Computed properties of HfCuGeSi (P4/nmm)

The starting structure is a calculated one from the Open Quantum Materials Database.

Structure relaxed by r2SCAN in our DFT code. Relaxed separately: the hybrid HSE06 (our DFT code) and PBEsol (our DFT code).

Computing times, on virtual CPUs of a shared AMD EPYC server
Method | k-points | One run
r2SCAN (our DFT code) | 11×11×5 | 55 s on 1 CPU
PBEsol (our DFT code) | 11×11×5 | 36 s on 1 CPU
MS-B86bl (VASP) | 11×11×5 | not given
r2SCAN+SOC (our DFT code) | 11×11×5 | 2.6 min on 2 CPUs
HSE06 (our DFT code) | 9×9×4 | 40 s on 8 CPUs
HSEsol (our DFT code) | 9×9×4 | 38 s on 8 CPUs
One run is the wall time to compute the 8-atom cell from scratch, at fixed geometry with those k-points, plus any analysis of its bands, orbitals and charges, which differs between methods.

The resistivity is only the part that phonons cause in a perfect, ordered crystal, by the Boltzmann equation with harmonic phonons and no thermal expansion. In tests, half of 74 compounds measured 1.1 to 2 times r2SCAN's value, or 1.2 to 2.1 times PBEsol's, in part from their defects. A quarter measured more, carbides often several times as much, and a few about a third less than was computed. Spin-orbit coupling is left out, and can matter with Hf: in tests with Ta, W, Re, Ir and Pt, leaving it out put the resistivity 4 to 36% low. The mean over directions is the inverse of the mean conductivity, and is near a polycrystal's value. HSE06 tends to make a metal's bands too wide and its moments too large, so a GGA is often nearer to measurement. The density of states is a broadened average over interpolated bands, and can be 20% or more from the value at the Fermi level itself.

{"space_group": "P4/nmm (No. 129, origin choice 1)", "abc_angstrom": [3.723, 3.723, 9.012], "angles": [90, 90, 90], "sites": [["Si", "2c", 0, 0.5, 0.1669], ["Cu", "2a", 0, 0, 0], ["Ge", "2b", 0, 0, 0.5], ["Hf", "2c", 0.5, 0, 0.2593]]}

At 0 K, r2SCAN finds no imaginary vibration in a supercell of 256 atoms.

Property | r2SCAN | HSE06 | PBEsol
Formation energy (eV/atom) | −0.448 | −0.457 | −0.517
Volume per atom (Å³) | 15.62 | 15.73 | 15.33
Resistivity from phonons at 300 K (mean over directions), in μΩ cm | 19.4 | n/a | 19.0
Bulk modulus (GPa) | n/a | 134 | 139
Density of states at E_F (states/eV per atom) | 0.37 | 0.31 | 0.40

It has no band gap in r2SCAN. It has none in HSE06 or HSEsol either.